Relaxed structures: NaLi2Se9

In NaLi2Se9, a fraction x of the Se atoms was replaced by S. Every composition used one cell of 12 atoms with 9 of these sites, and the atoms and the lattice relaxed.

NaLi2Se9 (Imm2), relaxed in r2SCAN+D3(BJ)-ATM:
{"group": "Imm2", "cell": {"a": 7.215, "b": 10.558, "c": 7.481}, "sites": [["Li", "4d", 0, 0.3343, 0.9748], ["Na", "2a", 0, 0, 0.9678], ["Se", "2a", 0, 0, 0.4698], ["Se", "4c", 0.2438, 0.5, 0.1542], ["Se", "4d", 0, 0.3325, 0.4836], ["Se", "8e", 0.2496, 0.3255, 0.6739]]}

NaLi2Se8S (Imm2), unstable to distortion according to a learned potential, relaxed in PBEsol:
{"group": "Imm2", "cell": {"a": 7.13, "b": 10.141, "c": 7.346}, "sites": [["Li", "4d", 0, 0.3327, 0.0313], ["Na", "2a", 0, 0, 0.0274], ["S", "2a", 0, 0, 0.5215], ["Se", "4c", 0.25, 0, 0.3454], ["Se", "4d", 0, 0.3299, 0.5242], ["Se", "8e", 0.2483, 0.1774, 0.8227]]}

NaLi2Se8S (Imm2), unstable to distortion according to a learned potential, relaxed in r2SCAN+D3(BJ)-ATM:
{"group": "Imm2", "cell": {"a": 7.165, "b": 10.502, "c": 7.45}, "sites": [["Li", "4d", 0, 0.3324, 0.9708], ["Na", "2a", 0, 0, 0.9735], ["S", "2a", 0, 0, 0.4822], ["Se", "4c", 0.2474, 0, 0.6515], ["Se", "4d", 0, 0.3317, 0.4815], ["Se", "8e", 0.2498, 0.1751, 0.1738]]}

NaLi2Se8S (Imm2), unstable to distortion according to a learned potential, relaxed in HSE06:
{"group": "Imm2", "cell": {"a": 7.171, "b": 10.669, "c": 7.569}, "sites": [["Li", "4d", 0, 0.3321, 0.9713], ["Na", "2a", 0, 0, 0.9749], ["S", "2a", 0, 0, 0.4839], ["Se", "4c", 0.2457, 0, 0.6483], ["Se", "4d", 0, 0.3313, 0.4858], ["Se", "8e", 0.2495, 0.3226, 0.6723]]}

NaLi2Se3S6 (Imm2), unstable to distortion according to a learned potential, relaxed in PBEsol:
{"group": "Imm2", "cell": {"a": 6.793, "b": 10.247, "c": 7.088}, "sites": [["Li", "4d", 0, 0.3352, 0.9799], ["Na", "2a", 0, 0, 0.9675], ["S", "4c", 0.2431, 0.5, 0.149], ["S", "8e", 0.2496, 0.3244, 0.673], ["Se", "2a", 0, 0, 0.4685], ["Se", "4d", 0, 0.3297, 0.4863]]}

NaLi2Se3S6 (Imm2), unstable to distortion according to a learned potential, relaxed in r2SCAN+D3(BJ)-ATM:
{"group": "Imm2", "cell": {"a": 6.851, "b": 10.452, "c": 7.207}, "sites": [["Li", "4d", 0, 0.3357, 0.9827], ["Na", "2a", 0, 0, 0.9689], ["S", "4c", 0.2466, 0.5, 0.1486], ["S", "8e", 0.2472, 0.326, 0.6687], ["Se", "2a", 0, 0, 0.4739], ["Se", "4d", 0, 0.3301, 0.4891]]}

NaLi2Se3S6 (Imm2), unstable to distortion according to a learned potential, relaxed in HSE06:
{"group": "Imm2", "cell": {"a": 6.856, "b": 10.497, "c": 7.38}, "sites": [["Li", "4d", 0, 0.336, 0.991], ["Na", "2a", 0, 0, 0.9659], ["S", "4c", 0.2484, 0.5, 0.1453], ["S", "8e", 0.2463, 0.3246, 0.6655], ["Se", "2a", 0, 0, 0.4749], ["Se", "4d", 0, 0.3251, 0.4916]]}

NaLi2Se2S7 (Imm2), unstable to distortion according to a learned potential, relaxed in PBEsol:
{"group": "Imm2", "cell": {"a": 6.745, "b": 10.24, "c": 7.062}, "sites": [["Li", "4d", 0, 0.3324, 0.974], ["Na", "2a", 0, 0, 0.9775], ["S", "2a", 0, 0, 0.4833], ["S", "4c", 0.2453, 0, 0.6455], ["S", "8e", 0.2496, 0.1777, 0.1725], ["Se", "4d", 0, 0.3288, 0.4845]]}

NaLi2Se2S7 (Imm2), unstable to distortion according to a learned potential, relaxed in r2SCAN+D3(BJ)-ATM:
{"group": "Imm2", "cell": {"a": 6.802, "b": 10.413, "c": 7.161}, "sites": [["Li", "4d", 0, 0.3321, 0.9751], ["Na", "2a", 0, 0, 0.9786], ["S", "2a", 0, 0, 0.4872], ["S", "4c", 0.2422, 0, 0.6452], ["S", "8e", 0.248, 0.3245, 0.6693], ["Se", "4d", 0, 0.3314, 0.4875]]}

NaLi2Se2S7 (Imm2), unstable to distortion according to a learned potential, relaxed in HSE06:
{"group": "Imm2", "cell": {"a": 6.817, "b": 10.46, "c": 7.316}, "sites": [["Li", "4d", 0, 0.332, 0.9783], ["Na", "2a", 0, 0, 0.9786], ["S", "2a", 0, 0, 0.4887], ["S", "4c", 0.2401, 0, 0.6429], ["S", "8e", 0.2466, 0.3226, 0.667], ["Se", "4d", 0, 0.3296, 0.4903]]}

NaLi2S9 (Imm2), unstable to distortion according to a learned potential, relaxed in r2SCAN+D3(BJ)-ATM:
{"group": "Imm2", "cell": {"a": 6.675, "b": 10.29, "c": 7.118}, "sites": [["Li", "4d", 0, 0.3352, 0.9791], ["Na", "2a", 0, 0, 0.971], ["S", "2a", 0, 0, 0.4825], ["S", "4c", 0.2458, 0, 0.6429], ["S", "4d", 0, 0.3288, 0.5006], ["S", "8e", 0.2407, 0.3243, 0.665]]}
